Relaxed structures: CCl3F3Ge

A uniaxial stress strained CCl3F3Ge along [100]. Positive strain is tensile. The atoms and the rest of the lattice relaxed, so that the only stress is the imposed one.

CCl3F3Ge (C2/m), +1% uniaxial strain along [100], relaxed in HSE06+D3 (VASP):
{"group": "C2/m", "cell": {"a": 12.263, "b": 9.403, "c": 6.394, "beta": 92.23}, "sites": [["C", "4i", 0.1451, 0.5, 0.2543], ["Cl", "4i", 0.1667, 0, 0.3508], ["Cl", "8j", 0.1251, 0.1842, 0.8083], ["F", "4i", 0.125, 0.5, 0.0461], ["F", "8j", 0.0975, 0.3846, 0.3334], ["Ge", "4i", 0.1935, 0, 0.6788]]}

CCl3F3Ge (C2/m), +1% uniaxial strain along [100], relaxed in rVV10 (our DFT code):
{"group": "C2/m", "cell": {"a": 12.077, "b": 9.16, "c": 6.151, "beta": 92.32}, "sites": [["C", "4i", 0.1425, 0.5, 0.2589], ["Cl", "4i", 0.1584, 0, 0.3284], ["Cl", "8j", 0.1219, 0.1932, 0.8155], ["F", "4i", 0.1209, 0.5, 0.0394], ["F", "8j", 0.0945, 0.3798, 0.3433], ["Ge", "4i", 0.1907, 0, 0.6752]]}

CCl3F3Ge (C2/m), +1% uniaxial strain along [100], relaxed in r2SCAN+D3(BJ) (our DFT code):
{"group": "C2/m", "cell": {"a": 12.091, "b": 9.281, "c": 6.22, "beta": 92.38}, "sites": [["C", "4i", 0.1443, 0.5, 0.2543], ["Cl", "4i", 0.1617, 0, 0.3413], ["Cl", "8j", 0.1234, 0.1875, 0.8142], ["F", "4i", 0.1235, 0.5, 0.0406], ["F", "8j", 0.0967, 0.3832, 0.336], ["Ge", "4i", 0.1917, 0, 0.6792]]}

CCl3F3Ge (C2/m), +1% uniaxial strain along [100], relaxed in r2SCAN+rVV10+SOC (our DFT code):
{"group": "C2/m", "cell": {"a": 11.981, "b": 9.226, "c": 6.117, "beta": 93.15}, "sites": [["C", "4i", 0.1424, 0.5, 0.2486], ["Cl", "4i", 0.163, 0, 0.3327], ["Cl", "8j", 0.1228, 0.1888, 0.8111], ["F", "4i", 0.1223, 0.5, 0.0303], ["F", "8j", 0.0939, 0.3825, 0.3296], ["Ge", "4i", 0.1924, 0, 0.6772]]}

CCl3F3Ge (C2/m), +2% uniaxial strain along [100], relaxed in HSE06+D3 (VASP):
{"group": "C2/m", "cell": {"a": 12.384, "b": 9.363, "c": 6.396, "beta": 92.37}, "sites": [["C", "4i", 0.1469, 0.5, 0.2565], ["Cl", "4i", 0.1653, 0, 0.3509], ["Cl", "8j", 0.1256, 0.1849, 0.8089], ["F", "4i", 0.1258, 0.5, 0.0486], ["F", "8j", 0.1002, 0.3841, 0.3363], ["Ge", "4i", 0.193, 0, 0.6786]]}

CCl3F3Ge (C2/m), +2% uniaxial strain along [100], relaxed in rVV10 (our DFT code):
{"group": "C2/m", "cell": {"a": 12.196, "b": 9.127, "c": 6.151, "beta": 92.53}, "sites": [["C", "4i", 0.1436, 0.5, 0.2599], ["Cl", "4i", 0.1579, 0, 0.3285], ["Cl", "8j", 0.1225, 0.1936, 0.8157], ["F", "4i", 0.1213, 0.5, 0.0407], ["F", "8j", 0.0965, 0.3794, 0.3448], ["Ge", "4i", 0.1907, 0, 0.6753]]}

CCl3F3Ge (C2/m), +2% uniaxial strain along [100], relaxed in r2SCAN+D3(BJ) (our DFT code):
{"group": "C2/m", "cell": {"a": 12.21, "b": 9.251, "c": 6.219, "beta": 92.6}, "sites": [["C", "4i", 0.1457, 0.5, 0.2549], ["Cl", "4i", 0.1612, 0, 0.3412], ["Cl", "8j", 0.1238, 0.188, 0.8143], ["F", "4i", 0.1243, 0.5, 0.0412], ["F", "8j", 0.0989, 0.3828, 0.337], ["Ge", "4i", 0.1916, 0, 0.6792]]}

CCl3F3Ge (C2/m), +2% uniaxial strain along [100], relaxed in r2SCAN+rVV10+SOC (our DFT code):
{"group": "C2/m", "cell": {"a": 12.1, "b": 9.184, "c": 6.122, "beta": 93.22}, "sites": [["C", "4i", 0.1439, 0.5, 0.2505], ["Cl", "4i", 0.1622, 0, 0.3332], ["Cl", "8j", 0.1234, 0.1895, 0.8118], ["F", "4i", 0.1229, 0.5, 0.0327], ["F", "8j", 0.0963, 0.3819, 0.3323], ["Ge", "4i", 0.1921, 0, 0.6773]]}

CCl3F3Ge (C2/m), +3% uniaxial strain along [100], relaxed in HSE06+D3 (VASP):
{"group": "C2/m", "cell": {"a": 12.506, "b": 9.338, "c": 6.394, "beta": 92.61}, "sites": [["C", "4i", 0.1485, 0.5, 0.2575], ["Cl", "4i", 0.1642, 0, 0.3507], ["Cl", "8j", 0.1261, 0.1853, 0.809], ["F", "4i", 0.1267, 0.5, 0.0496], ["F", "8j", 0.1026, 0.3838, 0.3377], ["Ge", "4i", 0.1927, 0, 0.6785]]}

CCl3F3Ge (C2/m), +3% uniaxial strain along [100], relaxed in rVV10 (our DFT code):
{"group": "C2/m", "cell": {"a": 12.316, "b": 9.105, "c": 6.149, "beta": 92.84}, "sites": [["C", "4i", 0.1448, 0.5, 0.26], ["Cl", "4i", 0.1577, 0, 0.328], ["Cl", "8j", 0.1231, 0.1939, 0.8152], ["F", "4i", 0.1219, 0.5, 0.0407], ["F", "8j", 0.0984, 0.3791, 0.3451], ["Ge", "4i", 0.1909, 0, 0.6751]]}

CCl3F3Ge (C2/m), +3% uniaxial strain along [100], relaxed in r2SCAN+D3(BJ) (our DFT code):
{"group": "C2/m", "cell": {"a": 12.33, "b": 9.232, "c": 6.212, "beta": 92.94}, "sites": [["C", "4i", 0.1471, 0.5, 0.2543], ["Cl", "4i", 0.1612, 0, 0.3402], ["Cl", "8j", 0.1243, 0.1882, 0.8132], ["F", "4i", 0.1253, 0.5, 0.0404], ["F", "8j", 0.1009, 0.3826, 0.3364], ["Ge", "4i", 0.1916, 0, 0.6788]]}

CCl3F3Ge (C2/m), +3% uniaxial strain along [100], relaxed in r2SCAN+rVV10+SOC (our DFT code):
{"group": "C2/m", "cell": {"a": 12.219, "b": 9.159, "c": 6.121, "beta": 93.59}, "sites": [["C", "4i", 0.1451, 0.5, 0.2501], ["Cl", "4i", 0.1622, 0, 0.3326], ["Cl", "8j", 0.1239, 0.1898, 0.8109], ["F", "4i", 0.1235, 0.5, 0.0323], ["F", "8j", 0.0983, 0.3816, 0.332], ["Ge", "4i", 0.1922, 0, 0.6771]]}

CCl3F3Ge (C2/m), +3% uniaxial strain along [100], other dimensions held, relaxed in HSE06+D3 (VASP):
{"group": "C2/m", "cell": {"a": 12.506, "b": 9.448, "c": 6.391, "beta": 92.04}, "sites": [["C", "4i", 0.1485, 0.5, 0.2529], ["Cl", "4i", 0.168, 0, 0.3516], ["Cl", "8j", 0.1255, 0.1833, 0.8086], ["F", "4i", 0.1289, 0.5, 0.0447], ["F", "8j", 0.1017, 0.3851, 0.3322], ["Ge", "4i", 0.1933, 0, 0.6797]]}

CCl3F3Ge (C2/m), +3% uniaxial strain along [100], other dimensions held, relaxed in rVV10 (our DFT code):
{"group": "C2/m", "cell": {"a": 12.316, "b": 9.206, "c": 6.15, "beta": 92.27}, "sites": [["C", "4i", 0.1451, 0.5, 0.2596], ["Cl", "4i", 0.1583, 0, 0.3303], ["Cl", "8j", 0.1228, 0.1921, 0.8173], ["F", "4i", 0.1227, 0.5, 0.0407], ["F", "8j", 0.0985, 0.3804, 0.3452], ["Ge", "4i", 0.1908, 0, 0.6769]]}

CCl3F3Ge (C2/m), +3% uniaxial strain along [100], other dimensions held, relaxed in r2SCAN+D3(BJ) (our DFT code):
{"group": "C2/m", "cell": {"a": 12.33, "b": 9.335, "c": 6.209, "beta": 92.54}, "sites": [["C", "4i", 0.1471, 0.5, 0.2555], ["Cl", "4i", 0.1611, 0, 0.3414], ["Cl", "8j", 0.1244, 0.1864, 0.815], ["F", "4i", 0.1254, 0.5, 0.0418], ["F", "8j", 0.101, 0.3838, 0.3383], ["Ge", "4i", 0.1916, 0, 0.6797]]}

CCl3F3Ge (C2/m), +3% uniaxial strain along [100], other dimensions held, relaxed in r2SCAN+rVV10+SOC (our DFT code):
{"group": "C2/m", "cell": {"a": 12.218, "b": 9.245, "c": 6.128, "beta": 92.62}, "sites": [["C", "4i", 0.1448, 0.5, 0.2507], ["Cl", "4i", 0.1639, 0, 0.3357], ["Cl", "8j", 0.1241, 0.1882, 0.8136], ["F", "4i", 0.1243, 0.5, 0.0336], ["F", "8j", 0.0976, 0.3827, 0.3331], ["Ge", "4i", 0.1929, 0, 0.679]]}
